Crystal record: CsHgFeF6 (Imma)

The starting structure is that of CsMnFeF6 (Imma), with Mn replaced by Hg.

Method
VASP relaxed the atoms and the lattice in PBE+U, with PBE PAW potentials (F, Fe_pv, Cs_sv, Hg), a 520 eV cutoff, Gaussian smearing of 0.05 eV, U = 5.3 eV on Fe d and 4×4×4 k-points along the computed cell's own vectors. r2SCAN was run once at that geometry, with no U, from the same starting spins. The spins are collinear and spin–orbit coupling is left out, so no moment has an orbital part. An atom's moment is the part within a sphere round it, so the atoms' moments needn't add up to the cell's. In a test, such moments on V to Ni lay typically 0.2 to 0.4 μB from measured ordered moments. In a test, a search of spin orders like the one below ended with antiparallel spins for three in four known antiferromagnets, and with parallel ones for seven in eight ferromagnets.

Computing times, on virtual CPUs of a shared server
Method | k-points | Work | Runs | Total CPU time
PBE+U (VASP) | 4×4×4 | 1 cell of 18 atoms, relaxed | 5 | 2.4 h
r2SCAN (VASP) | 4×4×4 | 1 cell of 18 atoms, fixed geometry | 1 | 1.9 h
A total includes any relaxation, mostly from another method's geometry, and further runs for band edges, spin states, other properties or references, whose cells and meshes can differ.

The PBE+U formation energy is against the pure elements, each relaxed by the same method but with no U on Fe. It includes the fitted corrections of Wang et al. (2021) that the Materials Project uses: −0.462 eV for each F and −2.256 eV for each Fe. In a test on known compounds, such values lay typically 0.05 eV per atom from measured enthalpies, and over 0.18 in one case of ten. It doesn't show whether the crystal is stable against other compounds.

Structure
The crystal is orthorhombic (Imma). Its 18-atom cell in POSCAR format:
CsHgFeF6
1.0
-3.9077 3.9151 5.4115
3.9077 -3.9151 5.4115
3.9077 3.9151 -5.4115
F Fe Cs Hg
12 2 2 2
Direct
0.7518 0.0018 0.75
0.397 0.647 0.75
0.8702 0.6966 0.8221
0.3745 0.0481 0.6779
0.8702 0.0481 0.1736
0.3745 0.6966 0.3264
0.2482 0.9982 0.25
0.603 0.353 0.25
0.1298 0.3034 0.1779
0.6255 0.9519 0.3221
0.1298 0.9519 0.8264
0.6255 0.3034 0.6736
0.5 0 0.5
0 0 0
0.897 0.647 0.25
0.103 0.353 0.75
0.5 0 0
0.5 0.5 0.5

Spin moments in μB, in the same order of atoms:
PBE+U: 0.00 0.00 −0.08 0.08 −0.08 0.08 0.00 0.00 −0.08 0.08 −0.08 0.08 4.41 −4.41 0.00 0.00 0.00 0.00
r2SCAN: 0.00 0.00 −0.10 0.10 −0.10 0.10 0.00 0.00 −0.10 0.10 −0.10 0.10 4.26 −4.26 0.00 0.00 0.00 0.00

Results
Net spin moment of the 18-atom cell: PBE+U gives 0.00 μB, r2SCAN gives 0.00 μB
Formation energy: PBE+U gives −2.489 eV/atom
Volume: PBE+U gives 18.40 Å³ per atom

In PBE+U the state given has antiparallel spins that cancel, and a gap at the computed k-points. Its spins started with sizes of 5 μB on Fe. The crystal was first relaxed from a start with parallel spins, and one other pattern of signs was then tried at that geometry. That lay 46 meV per atom of Fe below the first state, so it was relaxed in its turn and is the one given. The first had parallel spins, with a net moment of 10.00 μB for this cell. An order that wasn't tried may lie lower. The relaxation kept the symmetry of the atoms and their starting spins. Any distortions of under 0.02 Å were then averaged out.